Relaxed structures: Zr2TiN3

Films of Zr2TiN3 with (001) faces were cut to different thicknesses. Each has the bulk's composition, and bare surfaces. Indices refer to the conventional cell of the ordered crystal (Immm). On the cubic axes of the simpler crystal in which Ti and Zr aren't told apart, (001) is of the type {110}. The in-plane lattice was held at the bulk's, and all atoms relaxed.

The (001) surface of Zr2TiN3 (Immm), 4.7 Å film, relaxed in PBEsol (GPAW):
6
Lattice="4.4566 0 0 0 3.1441 0 0 0 16.1217" pbc="T T F"
N 0 0 6.609
Zr 2.228 0 6.597
Ti 0 1.572 8.061
N 2.228 1.572 8.061
N 0 0 9.513
Zr 2.228 0 9.525

The (001) surface of Zr2TiN3 (Immm), 9.4 Å film, relaxed in PBEsol (GPAW):
12
Lattice="4.4566 0 0 0 3.1441 0 0 0 20.8356" pbc="T T F"
N 0 0 6.618
Zr 2.228 0 6.603
Ti 0 1.572 7.953
N 2.228 1.572 8.032
N 0 0 9.583
Zr 2.228 0 9.599
Zr 0 1.572 11.236
N 2.228 1.572 11.253
N 0 0 12.803
Ti 2.228 0 12.883
Zr 0 1.572 14.232
N 2.228 1.572 14.218

The (001) surface of Zr2TiN3 (Immm), 14.1 Å film, relaxed in PBEsol (GPAW):
18
Lattice="4.4566 0 0 0 3.1441 0 0 0 25.5496" pbc="T T F"
N 0 0 6.629
Zr 2.228 0 6.601
Ti 0 1.572 7.949
N 2.228 1.572 8.021
N 0 0 9.582
Zr 2.228 0 9.607
Zr 0 1.572 11.229
N 2.228 1.572 11.255
N 0 0 12.775
Ti 2.228 0 12.775
Zr 0 1.572 14.32
N 2.228 1.572 14.294
Zr 2.228 0 15.943
N 0 0 15.967
N 2.228 1.572 17.528
Ti 0 1.572 17.6
N 0 0 18.921
Zr 2.228 0 18.949

The (001) surface of Zr2TiN3 (Immm), 18.9 Å film, relaxed in PBEsol (GPAW):
24
Lattice="4.4566 0 0 0 3.1441 0 0 0 30.2636" pbc="T T F"
N 0 0 6.64
Zr 2.228 0 6.59
Ti 0 1.572 7.949
N 2.228 1.572 8.017
N 0 0 9.579
Zr 2.228 0 9.604
Zr 0 1.572 11.227
N 2.228 1.572 11.256
N 0 0 12.768
Ti 2.228 0 12.776
Zr 0 1.572 14.323
N 2.228 1.572 14.282
Zr 2.228 0 15.941
N 0 0 15.981
Ti 0 1.572 17.488
N 2.228 1.572 17.495
N 0 0 19.008
Zr 2.228 0 19.036
Zr 0 1.572 20.659
N 2.228 1.572 20.684
N 0 0 22.247
Ti 2.228 0 22.315
N 2.228 1.572 23.624
Zr 0 1.572 23.673
